Monoclinic CuV3O8 from first principles

The starting structure is a calculated one from the Open Quantum Materials Database.

Method
We optimised the atoms and lattice with plane-wave r2SCAN in our DFT code, keeping the symmetry. We then ran TASK (VASP) on the result. For comparison we relaxed it with PBEsol (our DFT code) and the machine-learned potential SevenNet-l3i5.

Computing times, on virtual CPUs of a shared AMD EPYC server
Method | k-points | One run
r2SCAN (our DFT code) | 7×7×5 | 2.5 min on 1 CPU
r2SCAN (VASP) | 7×7×5 | not given
PBEsol (our DFT code) | 7×7×5 | 3.2 min on 1 CPU
TASK (VASP) | 7×7×5 | not given
r2SCAN+D3(BJ) (our DFT code) | 7×7×5 | 1.9 min on 1 CPU
HSE06 (VASP) | 4×4×3 | not given
SevenNet-l3i5 | n/a | under 1 s on 1 CPU
One run is the wall time to compute the 12-atom cell from scratch, at fixed geometry with those k-points, plus any analysis of its bands, orbitals and charges, which differs between methods.

A machine-learned potential finds that this structure, once disturbed, distorts and gains at least 14 meV per atom. r2SCAN often misses the gap of magnetic compounds like this one. TASK is a meta-GGA for band gaps, whose exchange depends strongly on the kinetic energy density, with LDA correlation. The density of states is a broadened average over interpolated bands, and can be 20% or more from the value at the Fermi level itself. The spins were started parallel, and another order may lie lower. A review of the runs doubts the spin moment per atom, as the result may have an error that comes from the set-up or the analysis.

Properties
Property | Method and value
Formation energy (eV/atom) | PBEsol gives −2.051
Spin moment per atom (μB) | PBEsol gives 0.00, TASK gives 0.13
Volume per atom (Å³) | PBEsol gives 12.54, SevenNet-l3i5 gives 12.88
Density of states within 0.4 eV of E_F (states/eV per atom) | PBEsol gives 0.36, TASK gives 0.32
Highest phonon at Γ (cm⁻¹) | PBEsol gives 923, SevenNet-l3i5 gives 877

LDA in the program VASP disagrees on the density of states within 0.4 eV of E_F, giving 0.57 states/eV per atom. The hybrid HSE12s in our DFT code has no result, as its electronic state failed the program's own checks. The hybrid HSE06 in our DFT code has no result, as its electronic state failed the program's own checks.

Stability
At 0 K, PBEsol finds it unstable against strain.

Structure
The crystal is monoclinic, C2/m (No. 12), with a = 8.232 Å, b = 5.544 Å, c = 6.360 Å, β = 93.7°. Its sites are O 4i (0.225, 0, 0.468), 4i (0.229, 0, 0.048), 8j (0.031, 0.237, 0.722); V 2c (0, 0, 1/2), 4i (0.349, 0, 0.266); Cu 2a (0, 0, 0).